Relaxed structures: SrCaCdAsSb

A uniaxial stress strained SrCaCdAsSb along [100]. Positive strain is tensile. Indices refer to the conventional cell of the ordered crystal (Cmc21). The atoms and the rest of the lattice relaxed, so that the only stress is the imposed one.

SrCaCdAsSb (Cmc21), relaxed in MS0 (VASP):
{"group": "Cmc2_1", "cell": {"a": 4.535, "b": 17.146, "c": 7.639}, "sites": [["As", "4a", 0, 0.1702, 0.4061], ["Ca", "4a", 0, 0.0333, 0.6379], ["Cd", "4a", 0, 0.4053, 0.8073], ["Sb", "4a", 0, 0.4324, 0.4287], ["Sr", "4a", 0, 0.2116, 0.0047]]}

SrCaCdAsSb (Cmc21), -2% uniaxial strain along [100], relaxed in HSE06 (our DFT code):
{"group": "Cmc2_1", "cell": {"a": 4.431, "b": 17.31, "c": 7.683}, "sites": [["As", "4a", 0, 0.172, 0.4073], ["Ca", "4a", 0, 0.0362, 0.6365], ["Cd", "4a", 0, 0.4042, 0.8065], ["Sb", "4a", 0, 0.4339, 0.4296], ["Sr", "4a", 0, 0.2101, 0.0049]]}

SrCaCdAsSb (Cmc21), -2% uniaxial strain along [100], relaxed in PBEsol (our DFT code):
{"group": "Cmc2_1", "cell": {"a": 4.397, "b": 17.034, "c": 7.543}, "sites": [["As", "4a", 0, 0.1716, 0.41], ["Ca", "4a", 0, 0.0339, 0.636], ["Cd", "4a", 0, 0.4049, 0.807], ["Sb", "4a", 0, 0.4318, 0.4261], ["Sr", "4a", 0, 0.2112, 0.0056]]}

SrCaCdAsSb (Cmc21), -2% uniaxial strain along [100], relaxed in r2SCAN (our DFT code):
{"group": "Cmc2_1", "cell": {"a": 4.429, "b": 17.297, "c": 7.667}, "sites": [["As", "4a", 0, 0.1717, 0.4083], ["Ca", "4a", 0, 0.0358, 0.6361], ["Cd", "4a", 0, 0.4046, 0.8063], ["Sb", "4a", 0, 0.4336, 0.4288], ["Sr", "4a", 0, 0.2104, 0.0052]]}

SrCaCdAsSb (Cmc21), -2% uniaxial strain along [100], relaxed in MS0 (VASP):
{"group": "Cmc2_1", "cell": {"a": 4.444, "b": 17.249, "c": 7.691}, "sites": [["As", "4a", 0, 0.1708, 0.4056], ["Ca", "4a", 0, 0.0349, 0.6374], ["Cd", "4a", 0, 0.4053, 0.8054], ["Sb", "4a", 0, 0.4334, 0.4301], ["Sr", "4a", 0, 0.211, 0.0061]]}

SrCaCdAsSb (Cmc21), -1% uniaxial strain along [100], relaxed in HSE06 (our DFT code):
{"group": "Cmc2_1", "cell": {"a": 4.476, "b": 17.256, "c": 7.656}, "sites": [["As", "4a", 0, 0.1716, 0.4077], ["Ca", "4a", 0, 0.0352, 0.6368], ["Cd", "4a", 0, 0.4041, 0.8072], ["Sb", "4a", 0, 0.4334, 0.4287], ["Sr", "4a", 0, 0.2104, 0.0043]]}

SrCaCdAsSb (Cmc21), -1% uniaxial strain along [100], relaxed in PBEsol (our DFT code):
{"group": "Cmc2_1", "cell": {"a": 4.442, "b": 16.977, "c": 7.512}, "sites": [["As", "4a", 0, 0.1712, 0.4106], ["Ca", "4a", 0, 0.0328, 0.6364], ["Cd", "4a", 0, 0.4048, 0.8078], ["Sb", "4a", 0, 0.4312, 0.425], ["Sr", "4a", 0, 0.2116, 0.0049]]}

SrCaCdAsSb (Cmc21), -1% uniaxial strain along [100], relaxed in r2SCAN (our DFT code):
{"group": "Cmc2_1", "cell": {"a": 4.475, "b": 17.242, "c": 7.64}, "sites": [["As", "4a", 0, 0.1713, 0.4086], ["Ca", "4a", 0, 0.0348, 0.6364], ["Cd", "4a", 0, 0.4045, 0.8071], ["Sb", "4a", 0, 0.433, 0.428], ["Sr", "4a", 0, 0.2108, 0.0046]]}

SrCaCdAsSb (Cmc21), -1% uniaxial strain along [100], relaxed in MS0 (VASP):
{"group": "Cmc2_1", "cell": {"a": 4.49, "b": 17.207, "c": 7.662}, "sites": [["As", "4a", 0, 0.1706, 0.406], ["Ca", "4a", 0, 0.0341, 0.6376], ["Cd", "4a", 0, 0.4051, 0.8065], ["Sb", "4a", 0, 0.4331, 0.4294], ["Sr", "4a", 0, 0.2112, 0.0051]]}

SrCaCdAsSb (Cmc21), +1% uniaxial strain along [100], relaxed in HSE06 (our DFT code):
{"group": "Cmc2_1", "cell": {"a": 4.567, "b": 17.149, "c": 7.603}, "sites": [["As", "4a", 0, 0.1707, 0.4084], ["Ca", "4a", 0, 0.0331, 0.6376], ["Cd", "4a", 0, 0.4042, 0.8085], ["Sb", "4a", 0, 0.4321, 0.4269], ["Sr", "4a", 0, 0.2111, 0.0033]]}

SrCaCdAsSb (Cmc21), +1% uniaxial strain along [100], relaxed in PBEsol (our DFT code):
{"group": "Cmc2_1", "cell": {"a": 4.532, "b": 16.864, "c": 7.455}, "sites": [["As", "4a", 0, 0.1703, 0.4114], ["Ca", "4a", 0, 0.0306, 0.6374], ["Cd", "4a", 0, 0.4048, 0.8092], ["Sb", "4a", 0, 0.4299, 0.423], ["Sr", "4a", 0, 0.2123, 0.0037]]}

SrCaCdAsSb (Cmc21), +1% uniaxial strain along [100], relaxed in r2SCAN (our DFT code):
{"group": "Cmc2_1", "cell": {"a": 4.565, "b": 17.13, "c": 7.59}, "sites": [["As", "4a", 0, 0.1703, 0.4092], ["Ca", "4a", 0, 0.0328, 0.6373], ["Cd", "4a", 0, 0.4046, 0.8082], ["Sb", "4a", 0, 0.4318, 0.4262], ["Sr", "4a", 0, 0.2116, 0.0038]]}

SrCaCdAsSb (Cmc21), +1% uniaxial strain along [100], relaxed in MS0 (VASP):
{"group": "Cmc2_1", "cell": {"a": 4.58, "b": 17.083, "c": 7.621}, "sites": [["As", "4a", 0, 0.1697, 0.4061], ["Ca", "4a", 0, 0.0324, 0.638], ["Cd", "4a", 0, 0.4056, 0.8078], ["Sb", "4a", 0, 0.4317, 0.428], ["Sr", "4a", 0, 0.2121, 0.0048]]}

SrCaCdAsSb (Cmc21), +2% uniaxial strain along [100], relaxed in HSE06 (our DFT code):
{"group": "Cmc2_1", "cell": {"a": 4.612, "b": 17.094, "c": 7.579}, "sites": [["As", "4a", 0, 0.1701, 0.4086], ["Ca", "4a", 0, 0.0321, 0.638], ["Cd", "4a", 0, 0.4043, 0.8091], ["Sb", "4a", 0, 0.4315, 0.426], ["Sr", "4a", 0, 0.2115, 0.003]]}

SrCaCdAsSb (Cmc21), +2% uniaxial strain along [100], relaxed in PBEsol (our DFT code):
{"group": "Cmc2_1", "cell": {"a": 4.577, "b": 16.806, "c": 7.428}, "sites": [["As", "4a", 0, 0.1697, 0.4118], ["Ca", "4a", 0, 0.0295, 0.6379], ["Cd", "4a", 0, 0.4049, 0.8098], ["Sb", "4a", 0, 0.4291, 0.4219], ["Sr", "4a", 0, 0.2128, 0.0033]]}

SrCaCdAsSb (Cmc21), +2% uniaxial strain along [100], relaxed in r2SCAN (our DFT code):
{"group": "Cmc2_1", "cell": {"a": 4.61, "b": 17.074, "c": 7.566}, "sites": [["As", "4a", 0, 0.1698, 0.4094], ["Ca", "4a", 0, 0.0318, 0.6378], ["Cd", "4a", 0, 0.4047, 0.8088], ["Sb", "4a", 0, 0.4311, 0.4253], ["Sr", "4a", 0, 0.212, 0.0034]]}

SrCaCdAsSb (Cmc21), +2% uniaxial strain along [100], relaxed in MS0 (VASP):
{"group": "Cmc2_1", "cell": {"a": 4.626, "b": 17.021, "c": 7.6}, "sites": [["As", "4a", 0, 0.1691, 0.4063], ["Ca", "4a", 0, 0.0314, 0.6382], ["Cd", "4a", 0, 0.4059, 0.8082], ["Sb", "4a", 0, 0.431, 0.4271], ["Sr", "4a", 0, 0.2127, 0.0049]]}

SrCaCdAsSb (Cmc21), +2% uniaxial strain along [100], other dimensions held, relaxed in HSE06 (our DFT code):
{"group": "Cmc2_1", "cell": {"a": 4.612, "b": 17.203, "c": 7.629}, "sites": [["As", "4a", 0, 0.1702, 0.4077], ["Ca", "4a", 0, 0.0329, 0.6377], ["Cd", "4a", 0, 0.4043, 0.8086], ["Sb", "4a", 0, 0.4322, 0.4272], ["Sr", "4a", 0, 0.2112, 0.0035]]}

SrCaCdAsSb (Cmc21), +2% uniaxial strain along [100], other dimensions held, relaxed in PBEsol (our DFT code):
{"group": "Cmc2_1", "cell": {"a": 4.577, "b": 16.92, "c": 7.483}, "sites": [["As", "4a", 0, 0.1698, 0.4106], ["Ca", "4a", 0, 0.0305, 0.6377], ["Cd", "4a", 0, 0.4049, 0.8093], ["Sb", "4a", 0, 0.43, 0.4235], ["Sr", "4a", 0, 0.2125, 0.0037]]}

SrCaCdAsSb (Cmc21), +2% uniaxial strain along [100], other dimensions held, relaxed in r2SCAN (our DFT code):
{"group": "Cmc2_1", "cell": {"a": 4.61, "b": 17.187, "c": 7.615}, "sites": [["As", "4a", 0, 0.1699, 0.4086], ["Ca", "4a", 0, 0.0326, 0.6374], ["Cd", "4a", 0, 0.4047, 0.8083], ["Sb", "4a", 0, 0.4319, 0.4266], ["Sr", "4a", 0, 0.2117, 0.0038]]}

SrCaCdAsSb (Cmc21), +2% uniaxial strain along [100], other dimensions held, relaxed in MS0 (VASP):
{"group": "Cmc2_1", "cell": {"a": 4.626, "b": 17.146, "c": 7.639}, "sites": [["As", "4a", 0, 0.1693, 0.4058], ["Ca", "4a", 0, 0.0322, 0.6381], ["Cd", "4a", 0, 0.4056, 0.8079], ["Sb", "4a", 0, 0.4319, 0.4283], ["Sr", "4a", 0, 0.2121, 0.0046]]}
